Computed properties of PdAuAgBi (R-3m)

PdAuAgBi was modelled from PdAuAgIn (R-3m; itself made from Pd2AuIn by substitution) by replacing In by Bi.

How was it computed?
Structure relaxed by PBE in a DFT program. Relaxed separately: the machine-learned potential MACE-MPA-0.

Computing times, on virtual CPUs of a shared Intel Xeon (Granite Rapids) server
Method | k-points | One run
PBE | 10×10×10 | 2.5 min on 2 CPUs
r2SCAN | 10×10×10 | 99 s on 2 CPUs
MACE-MPA-0 | n/a | under 1 s on 1 CPU
One run is the wall time to compute the 8-atom cell from scratch, at fixed geometry with those k-points, plus any analysis of its bands, orbitals and charges, which differs between methods.

A machine-learned potential finds that this structure, once disturbed, distorts and gains at least 48 meV per atom. The density of states is a broadened average over interpolated bands, and can be 20% or more from the value at the Fermi level itself.

What does the calculation predict?
Property | Method and value
Formation energy (eV/atom) | PBE gives −0.043, MACE-MPA-0 gives −0.069
Volume per atom (Å³) | PBE gives 19.81, MACE-MPA-0 gives 19.98
Density of states at E_F (states/eV per atom) | PBE gives 0.32

It has no band gap in PBE.

What is known of its stability?
At 0 K, MACE-MPA-0 finds almost no stiffness against one strain.

Where are the atoms?
The crystal is trigonal (R-3m). Its primitive cell in extended XYZ format, in Å:
8
Lattice="-4.8059 0 0 2.4029 -4.162 0 2.4029 1.3873 7.9225" pbc="T T T"
Pd 0 0 2.972
Pd 0 -2.775 4.95
Ag -2.403 -1.387 1.02
Ag 2.403 -1.387 6.902
Bi 0 0 0
Bi 2.403 -1.387 3.961
Au 0 -2.775 2.025
Au 0 0 5.898